Relaxed structures: MoP2

In MoP2, a fraction x of the P atoms was replaced by As. Every composition used one cell of 12 atoms with 8 of these sites, and the atoms and the lattice relaxed.

MoP2 (P21), relaxed in r2SCAN (VASP):
{"group": "P2_1", "cell": {"a": 3.165, "b": 4.997, "c": 5.815, "beta": 105.78}, "sites": [["Mo", "2a", 0.0933, 0.0001, 0.1867], ["P", "2a", 0.2998, 0.1965, 0.5995], ["P", "2a", 0.4308, 0.8812, 0.8618]]}

MoP2 (P21), relaxed in PBEsol (GPAW):
{"group": "P2_1", "cell": {"a": 3.126, "b": 4.956, "c": 5.79, "beta": 105.65}, "sites": [["Mo", "2a", 0.0932, 0.9986, 0.1866], ["P", "2a", 0.2967, 0.1985, 0.5934], ["P", "2a", 0.43, 0.8808, 0.8602]]}

Mo4AsP7 (P1), relaxed in PBEsol (GPAW):
12
Lattice="1.5692 -5.6136 -0.0229 3.1373 0.0201 4.9977 -3.1381 0.0205 4.9983" pbc="T T T"
Mo 1.566 -4.593 2.462
As 1.57 -2.303 3.494
P -0.004 -4.807 4.379
P 3.142 -4.824 4.383
Mo -0.016 -1.008 5.007
Mo 3.154 -1.013 5.007
P -0.007 -3.316 5.973
P 3.144 -3.322 5.968
P 1.562 -0.754 6.896
P -1.562 -0.715 6.862
Mo 1.571 -4.524 7.475
P 1.566 -2.232 8.485

MoAsP (P1), relaxed in PBEsol (GPAW):
12
Lattice="1.5904 -5.7167 0.001 3.1822 -0.0005 5.1233 -3.181 -0.001 5.1226" pbc="T T T"
Mo 1.575 -4.66 2.541
As 1.596 -2.31 3.554
P -1.595 -2.372 3.654
P -0.001 -4.981 4.444
As 3.181 -4.899 4.534
Mo -0.049 -1.056 5.098
Mo 3.231 -1.091 5.132
As -0.007 -3.396 6.111
P 3.192 -3.357 6.219
P -1.579 -0.712 7.019
As 1.579 -0.848 7.078
Mo 1.608 -4.628 7.691

Mo2As3P (P1), relaxed in PBEsol (GPAW):
12
Lattice="1.6035 -5.7896 0.0293 3.2076 -0.0261 5.2046 -3.2083 -0.0266 5.2049" pbc="T T T"
Mo 1.622 -4.749 2.595
As 1.61 -2.353 3.614
P -1.612 -2.398 3.712
As 3.202 -5.054 4.579
As 0.005 -5.022 4.561
Mo -0.036 -1.132 5.205
Mo 3.243 -1.134 5.209
As -0.004 -3.413 6.312
As 3.21 -3.424 6.316
P -1.598 -0.769 7.125
As 1.597 -0.872 7.198
Mo 1.585 -4.74 7.828

MoAs2 (P21), relaxed in r2SCAN (VASP):
{"group": "P2_1", "cell": {"a": 3.275, "b": 5.324, "c": 6.107, "beta": 105.54}, "sites": [["As", "2a", 0.2962, 0.7941, 0.5924], ["As", "2a", 0.4341, 0.1274, 0.8683], ["Mo", "2a", 0.0944, 0.0006, 0.189]]}

MoAs2 (P21), relaxed in PBEsol (GPAW):
{"group": "P2_1", "cell": {"a": 3.233, "b": 5.285, "c": 6.078, "beta": 105.42}, "sites": [["As", "2a", 0.2935, 0.7925, 0.587], ["As", "2a", 0.4335, 0.1276, 0.8669], ["Mo", "2a", 0.0945, 0.0021, 0.1891]]}
